Monoclinic ScInNb2S8 from first principles

This crystal was modelled from ScNbO4 (P2/c) by replacing O by S, then replacing 50% of the Sc by In in an ordered pattern.

We optimised the atoms and lattice with plane-wave HSE06 in our DFT code, keeping the symmetry. For comparison we relaxed it with r2SCAN (our DFT code) and the machine-learned potential MACE-MPA-0+D3(BJ).

Computing times, on virtual CPUs of a shared AMD EPYC server
Method | k-points | One run
HSE06 (our DFT code) | 5×4×5 | 93 s on 4 CPUs
r2SCAN (our DFT code) | 5×4×5 | 2 min on 1 CPU
r2SCAN+D3(BJ)-ATM (our DFT code) | 5×4×5 | 70 s on 1 CPU
HLE17 (VASP) | 5×4×5 | not given
r2SCANh (VASP) | 3×2×3 | not given
MACE-MPA-0+D3(BJ) | n/a | under 1 s on 1 CPU
One run is the wall time to compute the 12-atom cell from scratch, at fixed geometry with those k-points, plus any analysis of its bands, orbitals and charges, which differs between methods.

The formation energy's elemental references include the S8 molecule.

Band gap (eV): HSE06 gives 0.85, r2SCAN gives 0.50
Formation energy (eV/atom): HSE06 gives −1.013, r2SCAN gives −1.124, MACE-MPA-0+D3(BJ) gives −0.987
Volume per atom (Å³): HSE06 gives 21.36, r2SCAN gives 21.53, MACE-MPA-0+D3(BJ) gives 20.35
Bulk modulus (GPa): MACE-MPA-0+D3(BJ) gives 72

In HSE06 the gap is indirect. LDA in the program VASP disagrees on the band gap, giving 0.00 eV. PBEsol in our DFT code disagrees on the band gap, giving 0.05 eV.

At 0 K, HSE06 finds no imaginary vibration at the zone centre, though PBEsol in our DFT code finds a vibration that is very soft or unstable.

The crystal is monoclinic (P2). Its primitive cell in fractional coordinates:
a, b, c = 5.743, 7.196, 6.203 Å; α, β, γ = 90°, 91.06°, 90°
S 0.2441 0.1143 0.1027
S 0.7562 0.88 0.9074
S 0.7559 0.1143 0.3973
S 0.2438 0.88 0.5926
S 0.2717 0.4027 0.5647
S 0.7283 0.6001 0.4343
S 0.7283 0.4027 0.9353
S 0.2717 0.6001 0.0657
In 0 0.1725 0.75
Sc 0 0.8312 0.25
Nb 0.5 0.6672 0.75
Nb 0.5 0.3347 0.25